Relaxed structures: C22H8S6

Hydrostatic pressure was applied to C22H8S6. The atoms and the lattice relaxed at each pressure.

C22H8S6 (P-1), relaxed in r2SCAN+D3(BJ) (our DFT code):
{"group": "P-1", "cell": {"a": 3.865, "b": 14.163, "c": 16.533, "alpha": 72.8, "beta": 88.8, "gamma": 82.93}, "sites": [["C", "2i", 0.0045, 0.1044, 0.9794], ["C", "2i", 0.0092, 0.2077, 0.9592], ["C", "2i", 0.1007, 0.8459, 0.6503], ["C", "2i", 0.1084, 0.7446, 0.6666], ["C", "2i", 0.1236, 0.9363, 0.0807], ["C", "2i", 0.1287, 0.0403, 0.0608], ["C", "2i", 0.1455, 0.2494, 0.0194], ["C", "2i", 0.163, 0.3522, 0.0002], ["C", "2i", 0.2268, 0.9028, 0.5736], ["C", "2i", 0.2443, 0.6962, 0.6078], ["C", "2i", 0.2516, 0.5905, 0.6244], ["C", "2i", 0.2547, 0.0804, 0.1208], ["C", "2i", 0.2662, 0.186, 0.1003], ["C", "2i", 0.286, 0.3918, 0.059], ["C", "2i", 0.3561, 0.8577, 0.5142], ["C", "2i", 0.3711, 0.7542, 0.5297], ["C", "2i", 0.3732, 0.4419, 0.5781], ["C", "2i", 0.3751, 0.5454, 0.5627], ["C", "2i", 0.3956, 0.2285, 0.1585], ["C", "2i", 0.403, 0.3296, 0.1388], ["C", "2i", 0.4938, 0.2933, 0.5319], ["C", "2i", 0.4966, 0.3961, 0.5161], ["H", "2i", 0.0057, 0.7008, 0.7252], ["H", "2i", 0.0065, 0.1176, 0.3041], ["H", "2i", 0.0784, 0.3997, 0.9378], ["H", "2i", 0.2163, 0.9825, 0.5606], ["H", "2i", 0.2943, 0.4712, 0.0436], ["H", "2i", 0.4461, 0.9014, 0.4539], ["H", "2i", 0.49, 0.1801, 0.2196], ["H", "2i", 0.4991, 0.6385, 0.8155], ["S", "2i", 0.1143, 0.5146, 0.7165], ["S", "2i", 0.1548, 0.7223, 0.1374], ["S", "2i", 0.2214, 0.3713, 0.6733], ["S", "2i", 0.2736, 0.859, 0.1787], ["S", "2i", 0.3289, 0.2308, 0.6259], ["S", "2i", 0.3914, 0.9986, 0.2159]]}

C22H8S6 (P-1), relaxed in rVV10 (our DFT code):
{"group": "P-1", "cell": {"a": 3.874, "b": 14.225, "c": 16.521, "alpha": 72.44, "beta": 88.66, "gamma": 82.55}, "sites": [["C", "2i", 0.0032, 0.1051, 0.9788], ["C", "2i", 0.0065, 0.2088, 0.9583], ["C", "2i", 0.1026, 0.8474, 0.6505], ["C", "2i", 0.1103, 0.7458, 0.6673], ["C", "2i", 0.1242, 0.9359, 0.0814], ["C", "2i", 0.1283, 0.0403, 0.0612], ["C", "2i", 0.1437, 0.2503, 0.0186], ["C", "2i", 0.1614, 0.3534, 0.9991], ["C", "2i", 0.2315, 0.9043, 0.5733], ["C", "2i", 0.2482, 0.6971, 0.6083], ["C", "2i", 0.2543, 0.0804, 0.1214], ["C", "2i", 0.2544, 0.5911, 0.6252], ["C", "2i", 0.266, 0.1862, 0.1003], ["C", "2i", 0.2862, 0.3927, 0.0581], ["C", "2i", 0.363, 0.8589, 0.5138], ["C", "2i", 0.3713, 0.4421, 0.5786], ["C", "2i", 0.3766, 0.5457, 0.5632], ["C", "2i", 0.3775, 0.7551, 0.5296], ["C", "2i", 0.3971, 0.2285, 0.1587], ["C", "2i", 0.4048, 0.3299, 0.1386], ["C", "2i", 0.4866, 0.2927, 0.5322], ["C", "2i", 0.4927, 0.3957, 0.5163], ["H", "2i", 0.0054, 0.7019, 0.7263], ["H", "2i", 0.0072, 0.1158, 0.3039], ["H", "2i", 0.0756, 0.4016, 0.9361], ["H", "2i", 0.2207, 0.9843, 0.5601], ["H", "2i", 0.2943, 0.4724, 0.0423], ["H", "2i", 0.4546, 0.9029, 0.453], ["H", "2i", 0.4929, 0.1795, 0.2205], ["H", "2i", 0.4957, 0.6385, 0.8156], ["S", "2i", 0.1149, 0.5157, 0.7191], ["S", "2i", 0.1605, 0.7191, 0.1391], ["S", "2i", 0.2155, 0.3715, 0.6749], ["S", "2i", 0.2762, 0.858, 0.1807], ["S", "2i", 0.3161, 0.229, 0.6267], ["S", "2i", 0.3921, 0.9984, 0.2182]]}

C22H8S6 (P-1), relaxed in PBEsol+D3(BJ) (VASP):
{"group": "P-1", "cell": {"a": 3.747, "b": 14.07, "c": 16.296, "alpha": 71.92, "beta": 88.73, "gamma": 83.1}, "sites": [["C", "2i", 0.0048, 0.1056, 0.9783], ["C", "2i", 0.009, 0.2102, 0.9569], ["C", "2i", 0.0942, 0.8468, 0.6516], ["C", "2i", 0.1032, 0.7441, 0.669], ["C", "2i", 0.124, 0.935, 0.083], ["C", "2i", 0.1291, 0.0403, 0.0618], ["C", "2i", 0.1467, 0.2517, 0.0182], ["C", "2i", 0.1641, 0.3558, 0.9981], ["C", "2i", 0.2236, 0.9053, 0.573], ["C", "2i", 0.2435, 0.6962, 0.6092], ["C", "2i", 0.2519, 0.5892, 0.627], ["C", "2i", 0.257, 0.0801, 0.1231], ["C", "2i", 0.2691, 0.1869, 0.1013], ["C", "2i", 0.2875, 0.3955, 0.0581], ["C", "2i", 0.3557, 0.8606, 0.5125], ["C", "2i", 0.3722, 0.7559, 0.5289], ["C", "2i", 0.3725, 0.4402, 0.5803], ["C", "2i", 0.3759, 0.5449, 0.5639], ["C", "2i", 0.4011, 0.2294, 0.1604], ["C", "2i", 0.4072, 0.332, 0.1399], ["C", "2i", 0.491, 0.291, 0.534], ["C", "2i", 0.4956, 0.395, 0.5171], ["H", "2i", 0.0038, 0.3017, 0.2705], ["H", "2i", 0.0187, 0.1163, 0.3017], ["H", "2i", 0.0778, 0.4044, 0.9332], ["H", "2i", 0.2109, 0.9869, 0.559], ["H", "2i", 0.2932, 0.4767, 0.042], ["H", "2i", 0.4468, 0.9056, 0.4496], ["H", "2i", 0.4927, 0.6359, 0.8131], ["H", "2i", 0.4989, 0.1791, 0.2237], ["S", "2i", 0.1145, 0.5109, 0.7214], ["S", "2i", 0.1579, 0.7189, 0.1419], ["S", "2i", 0.2178, 0.3683, 0.6776], ["S", "2i", 0.2757, 0.8568, 0.1832], ["S", "2i", 0.3205, 0.2273, 0.63], ["S", "2i", 0.3934, 0.9963, 0.2203]]}

C22H8S6 (P-1), relaxed in HSE06+D3 (VASP):
{"group": "P-1", "cell": {"a": 4.025, "b": 14.09, "c": 16.492, "alpha": 75.15, "beta": 89.62, "gamma": 85.03}, "sites": [["C", "2i", 0.0107, 0.1035, 0.9804], ["C", "2i", 0.0209, 0.2056, 0.961], ["C", "2i", 0.0911, 0.8487, 0.6485], ["C", "2i", 0.0994, 0.7481, 0.6639], ["C", "2i", 0.1219, 0.9398, 0.0792], ["C", "2i", 0.1331, 0.043, 0.06], ["C", "2i", 0.1574, 0.2503, 0.021], ["C", "2i", 0.1744, 0.3527, 0.0034], ["C", "2i", 0.2147, 0.9039, 0.5733], ["C", "2i", 0.2331, 0.6987, 0.6055], ["C", "2i", 0.2445, 0.5933, 0.6217], ["C", "2i", 0.2634, 0.0855, 0.1192], ["C", "2i", 0.2771, 0.1906, 0.0999], ["C", "2i", 0.2976, 0.3951, 0.0618], ["C", "2i", 0.3415, 0.8577, 0.5144], ["C", "2i", 0.3558, 0.7549, 0.5289], ["C", "2i", 0.3714, 0.5469, 0.5613], ["C", "2i", 0.3779, 0.4435, 0.5771], ["C", "2i", 0.4073, 0.2358, 0.1578], ["C", "2i", 0.4153, 0.3363, 0.1397], ["C", "2i", 0.4896, 0.706, 0.4678], ["C", "2i", 0.4947, 0.6037, 0.4838], ["H", "2i", 0.0003, 0.7053, 0.7216], ["H", "2i", 0.0131, 0.114, 0.306], ["H", "2i", 0.0883, 0.3977, 0.9424], ["H", "2i", 0.2057, 0.9833, 0.5612], ["H", "2i", 0.3055, 0.4742, 0.0477], ["H", "2i", 0.4318, 0.9002, 0.4553], ["H", "2i", 0.4862, 0.6297, 0.8147], ["H", "2i", 0.4984, 0.81, 0.7823], ["S", "2i", 0.1116, 0.5191, 0.7113], ["S", "2i", 0.1359, 0.7305, 0.1339], ["S", "2i", 0.2322, 0.3755, 0.67], ["S", "2i", 0.2676, 0.8673, 0.1743], ["S", "2i", 0.3546, 0.2349, 0.6249], ["S", "2i", 0.3979, 0.0073, 0.2111]]}

C22H8S6 (P-1), at 0.5 GPa, relaxed in r2SCAN+D3(BJ) (our DFT code):
{"group": "P-1", "cell": {"a": 3.799, "b": 13.966, "c": 16.458, "alpha": 72.94, "beta": 89.1, "gamma": 83.77}, "sites": [["C", "2i", 0.0076, 0.1056, 0.9798], ["C", "2i", 0.0154, 0.2101, 0.9601], ["C", "2i", 0.0844, 0.8475, 0.6521], ["C", "2i", 0.0947, 0.745, 0.668], ["C", "2i", 0.1241, 0.9354, 0.0809], ["C", "2i", 0.1323, 0.0406, 0.0614], ["C", "2i", 0.1558, 0.2522, 0.0209], ["C", "2i", 0.1761, 0.3563, 0.0024], ["C", "2i", 0.2125, 0.906, 0.5756], ["C", "2i", 0.2362, 0.6969, 0.609], ["C", "2i", 0.2472, 0.5898, 0.6254], ["C", "2i", 0.2625, 0.081, 0.122], ["C", "2i", 0.2768, 0.1878, 0.1019], ["C", "2i", 0.2998, 0.3961, 0.0622], ["C", "2i", 0.3452, 0.8614, 0.5157], ["C", "2i", 0.3637, 0.7566, 0.5308], ["C", "2i", 0.3735, 0.545, 0.5633], ["C", "2i", 0.3735, 0.4402, 0.5784], ["C", "2i", 0.4094, 0.2306, 0.1609], ["C", "2i", 0.4177, 0.3329, 0.142], ["C", "2i", 0.4975, 0.2906, 0.5313], ["C", "2i", 0.4988, 0.3946, 0.5158], ["H", "2i", 0.0104, 0.3002, 0.2735], ["H", "2i", 0.0261, 0.1161, 0.3021], ["H", "2i", 0.0934, 0.4043, 0.9397], ["H", "2i", 0.1994, 0.9867, 0.5629], ["H", "2i", 0.3089, 0.4764, 0.0475], ["H", "2i", 0.4344, 0.9063, 0.4551], ["H", "2i", 0.4833, 0.6347, 0.8117], ["H", "2i", 0.4951, 0.8186, 0.7779], ["S", "2i", 0.1108, 0.5121, 0.718], ["S", "2i", 0.1514, 0.7188, 0.1367], ["S", "2i", 0.2211, 0.3676, 0.6738], ["S", "2i", 0.275, 0.8572, 0.179], ["S", "2i", 0.3307, 0.2259, 0.6255], ["S", "2i", 0.4005, 0.9981, 0.2171]]}

C22H8S6 (P-1), at 0.5 GPa, relaxed in rVV10 (VASP):
{"group": "P-1", "cell": {"a": 3.791, "b": 14.036, "c": 16.449, "alpha": 72.57, "beta": 88.93, "gamma": 83.27}, "sites": [["C", "2i", 0.0057, 0.1063, 0.9792], ["C", "2i", 0.0115, 0.2112, 0.9591], ["C", "2i", 0.0865, 0.8492, 0.6522], ["C", "2i", 0.0961, 0.7463, 0.6686], ["C", "2i", 0.1254, 0.935, 0.0816], ["C", "2i", 0.1321, 0.0406, 0.0617], ["C", "2i", 0.1532, 0.2529, 0.0201], ["C", "2i", 0.1735, 0.3573, 0.0011], ["C", "2i", 0.2177, 0.9076, 0.575], ["C", "2i", 0.2397, 0.6979, 0.6094], ["C", "2i", 0.25, 0.5905, 0.6264], ["C", "2i", 0.262, 0.0809, 0.1226], ["C", "2i", 0.2762, 0.1879, 0.102], ["C", "2i", 0.2986, 0.3969, 0.0612], ["C", "2i", 0.3518, 0.8626, 0.5149], ["C", "2i", 0.37, 0.7575, 0.5305], ["C", "2i", 0.3714, 0.4404, 0.579], ["C", "2i", 0.3747, 0.5454, 0.5637], ["C", "2i", 0.4108, 0.2305, 0.1611], ["C", "2i", 0.4184, 0.3332, 0.1418], ["C", "2i", 0.4903, 0.29, 0.5319], ["C", "2i", 0.4947, 0.3943, 0.5162], ["H", "2i", 0.0107, 0.2988, 0.2724], ["H", "2i", 0.0261, 0.1139, 0.302], ["H", "2i", 0.0896, 0.406, 0.9378], ["H", "2i", 0.2049, 0.9886, 0.5622], ["H", "2i", 0.307, 0.4774, 0.0462], ["H", "2i", 0.4422, 0.9077, 0.4537], ["H", "2i", 0.4813, 0.6347, 0.8118], ["H", "2i", 0.4925, 0.8192, 0.7771], ["S", "2i", 0.1132, 0.5132, 0.7207], ["S", "2i", 0.1585, 0.7158, 0.1382], ["S", "2i", 0.216, 0.3683, 0.6756], ["S", "2i", 0.2787, 0.8563, 0.1811], ["S", "2i", 0.3179, 0.2247, 0.6264], ["S", "2i", 0.4001, 0.9978, 0.2195]]}

C22H8S6 (P-1), at 0.5 GPa, relaxed in HSE06+D3 (VASP):
{"group": "P-1", "cell": {"a": 3.923, "b": 13.864, "c": 16.508, "alpha": 74.2, "beta": 89.51, "gamma": 84.96}, "sites": [["C", "2i", 0.0127, 0.1054, 0.9806], ["C", "2i", 0.0246, 0.2096, 0.9616], ["C", "2i", 0.0823, 0.8487, 0.6519], ["C", "2i", 0.0933, 0.7461, 0.6669], ["C", "2i", 0.1203, 0.9367, 0.0797], ["C", "2i", 0.1333, 0.0418, 0.0609], ["C", "2i", 0.1628, 0.253, 0.0224], ["C", "2i", 0.1845, 0.3571, 0.0051], ["C", "2i", 0.2067, 0.907, 0.5765], ["C", "2i", 0.2317, 0.6979, 0.608], ["C", "2i", 0.2457, 0.5906, 0.6238], ["C", "2i", 0.2634, 0.0833, 0.121], ["C", "2i", 0.2804, 0.1902, 0.1019], ["C", "2i", 0.3068, 0.3983, 0.0646], ["C", "2i", 0.337, 0.862, 0.517], ["C", "2i", 0.3549, 0.7573, 0.5311], ["C", "2i", 0.3722, 0.5456, 0.5624], ["C", "2i", 0.3781, 0.4404, 0.5775], ["C", "2i", 0.4125, 0.2342, 0.1606], ["C", "2i", 0.4222, 0.3365, 0.143], ["C", "2i", 0.4909, 0.7098, 0.4691], ["C", "2i", 0.4957, 0.6056, 0.4845], ["H", "2i", 0.0076, 0.2991, 0.2754], ["H", "2i", 0.0254, 0.1148, 0.3023], ["H", "2i", 0.1031, 0.4044, 0.9434], ["H", "2i", 0.1944, 0.9878, 0.5649], ["H", "2i", 0.3172, 0.4788, 0.0508], ["H", "2i", 0.4258, 0.9069, 0.4575], ["H", "2i", 0.4789, 0.6301, 0.8109], ["H", "2i", 0.4939, 0.8141, 0.7793], ["S", "2i", 0.1157, 0.5127, 0.7141], ["S", "2i", 0.1328, 0.7228, 0.1337], ["S", "2i", 0.2325, 0.3687, 0.6709], ["S", "2i", 0.2646, 0.8607, 0.1756], ["S", "2i", 0.3513, 0.2273, 0.6239], ["S", "2i", 0.3936, 0.0016, 0.2137]]}

C22H8S6 (P-1), at 1 GPa, relaxed in r2SCAN+D3(BJ) (our DFT code):
{"group": "P-1", "cell": {"a": 3.766, "b": 13.435, "c": 16.548, "alpha": 74.32, "beta": 89.92, "gamma": 88.44}, "sites": [["C", "2i", 0.0201, 0.1089, 0.9836], ["C", "2i", 0.0232, 0.8471, 0.6554], ["C", "2i", 0.0346, 0.7417, 0.6682], ["C", "2i", 0.0378, 0.2165, 0.968], ["C", "2i", 0.1234, 0.9336, 0.078], ["C", "2i", 0.1449, 0.0419, 0.062], ["C", "2i", 0.1611, 0.9112, 0.5818], ["C", "2i", 0.1863, 0.26, 0.0301], ["C", "2i", 0.1884, 0.6964, 0.609], ["C", "2i", 0.2082, 0.3673, 0.0171], ["C", "2i", 0.2139, 0.5861, 0.6241], ["C", "2i", 0.2896, 0.0836, 0.1232], ["C", "2i", 0.301, 0.8692, 0.5211], ["C", "2i", 0.3155, 0.1935, 0.1071], ["C", "2i", 0.32, 0.7617, 0.5329], ["C", "2i", 0.3454, 0.4081, 0.0778], ["C", "2i", 0.3573, 0.5432, 0.5626], ["C", "2i", 0.3775, 0.4347, 0.5774], ["C", "2i", 0.4663, 0.2373, 0.1665], ["C", "2i", 0.4664, 0.7169, 0.4703], ["C", "2i", 0.4783, 0.3427, 0.1528], ["C", "2i", 0.4817, 0.6092, 0.4848], ["H", "2i", 0.0746, 0.3081, 0.2753], ["H", "2i", 0.0932, 0.1185, 0.2983], ["H", "2i", 0.1152, 0.4175, 0.9577], ["H", "2i", 0.1508, 0.994, 0.5725], ["H", "2i", 0.3573, 0.4908, 0.0675], ["H", "2i", 0.3984, 0.9185, 0.4629], ["H", "2i", 0.4088, 0.624, 0.8007], ["H", "2i", 0.4282, 0.8136, 0.7759], ["S", "2i", 0.0808, 0.5024, 0.7149], ["S", "2i", 0.1239, 0.7108, 0.1259], ["S", "2i", 0.2293, 0.3558, 0.6714], ["S", "2i", 0.2729, 0.8533, 0.1728], ["S", "2i", 0.3738, 0.212, 0.6228], ["S", "2i", 0.4244, 0.9986, 0.2147]]}

C22H8S6 (P-1), at 1 GPa, relaxed in rVV10 (our DFT code):
{"group": "P-1", "cell": {"a": 3.778, "b": 13.475, "c": 16.604, "alpha": 73.99, "beta": 89.93, "gamma": 89.09}, "sites": [["C", "2i", 0.0184, 0.8465, 0.6551], ["C", "2i", 0.0194, 0.1097, 0.9837], ["C", "2i", 0.0286, 0.7407, 0.6679], ["C", "2i", 0.036, 0.2178, 0.9685], ["C", "2i", 0.1238, 0.9332, 0.078], ["C", "2i", 0.1451, 0.042, 0.0624], ["C", "2i", 0.1596, 0.9115, 0.5814], ["C", "2i", 0.1848, 0.6959, 0.6088], ["C", "2i", 0.1851, 0.2612, 0.0309], ["C", "2i", 0.2052, 0.369, 0.0183], ["C", "2i", 0.2119, 0.5854, 0.6242], ["C", "2i", 0.2904, 0.0838, 0.1237], ["C", "2i", 0.3001, 0.87, 0.5205], ["C", "2i", 0.3174, 0.1942, 0.1078], ["C", "2i", 0.3184, 0.7622, 0.5324], ["C", "2i", 0.3443, 0.4097, 0.0792], ["C", "2i", 0.3564, 0.5428, 0.5627], ["C", "2i", 0.377, 0.4339, 0.5777], ["C", "2i", 0.4664, 0.7179, 0.4698], ["C", "2i", 0.4718, 0.238, 0.1671], ["C", "2i", 0.4816, 0.6098, 0.4844], ["C", "2i", 0.4824, 0.3438, 0.1537], ["H", "2i", 0.0832, 0.3099, 0.2754], ["H", "2i", 0.1, 0.1194, 0.2987], ["H", "2i", 0.1091, 0.4198, 0.9591], ["H", "2i", 0.1507, 0.9946, 0.5721], ["H", "2i", 0.3542, 0.4928, 0.0693], ["H", "2i", 0.3985, 0.9202, 0.4619], ["H", "2i", 0.4014, 0.6228, 0.7998], ["H", "2i", 0.4187, 0.8132, 0.7756], ["S", "2i", 0.0794, 0.5011, 0.7167], ["S", "2i", 0.1279, 0.7076, 0.1254], ["S", "2i", 0.2278, 0.3538, 0.6728], ["S", "2i", 0.274, 0.8523, 0.1735], ["S", "2i", 0.3707, 0.2083, 0.6237], ["S", "2i", 0.4244, 0.9988, 0.2165]]}

C22H8S6 (P-1), at 1 GPa, relaxed in PBEsol+D3(BJ) (VASP):
{"group": "P-1", "cell": {"a": 3.658, "b": 13.448, "c": 16.237, "alpha": 73.5, "beta": 89.85, "gamma": 88.34}, "sites": [["C", "2i", 0.0124, 0.8476, 0.6558], ["C", "2i", 0.0198, 0.1092, 0.9822], ["C", "2i", 0.0223, 0.7416, 0.6695], ["C", "2i", 0.0358, 0.2174, 0.965], ["C", "2i", 0.1269, 0.9331, 0.0804], ["C", "2i", 0.1476, 0.0418, 0.0629], ["C", "2i", 0.159, 0.9121, 0.5804], ["C", "2i", 0.1826, 0.6964, 0.6096], ["C", "2i", 0.1881, 0.2607, 0.0282], ["C", "2i", 0.208, 0.3684, 0.014], ["C", "2i", 0.209, 0.5857, 0.6263], ["C", "2i", 0.296, 0.0832, 0.1252], ["C", "2i", 0.302, 0.8701, 0.5185], ["C", "2i", 0.3199, 0.7623, 0.5314], ["C", "2i", 0.3227, 0.1935, 0.1075], ["C", "2i", 0.3475, 0.409, 0.076], ["C", "2i", 0.3557, 0.5431, 0.5636], ["C", "2i", 0.3742, 0.4341, 0.5798], ["C", "2i", 0.4701, 0.7177, 0.4677], ["C", "2i", 0.4794, 0.2371, 0.1675], ["C", "2i", 0.4829, 0.6095, 0.4835], ["C", "2i", 0.4882, 0.3431, 0.1529], ["H", "2i", 0.0939, 0.3094, 0.272], ["H", "2i", 0.1103, 0.4192, 0.9522], ["H", "2i", 0.1105, 0.1174, 0.297], ["H", "2i", 0.1495, 0.996, 0.5702], ["H", "2i", 0.3568, 0.4929, 0.0649], ["H", "2i", 0.3936, 0.6231, 0.7995], ["H", "2i", 0.4042, 0.92, 0.4577], ["H", "2i", 0.4082, 0.8151, 0.7729], ["S", "2i", 0.075, 0.5012, 0.7198], ["S", "2i", 0.1338, 0.7101, 0.1312], ["S", "2i", 0.2216, 0.3553, 0.6764], ["S", "2i", 0.2799, 0.8527, 0.1778], ["S", "2i", 0.3609, 0.2115, 0.6276], ["S", "2i", 0.4315, 0.9973, 0.2194]]}
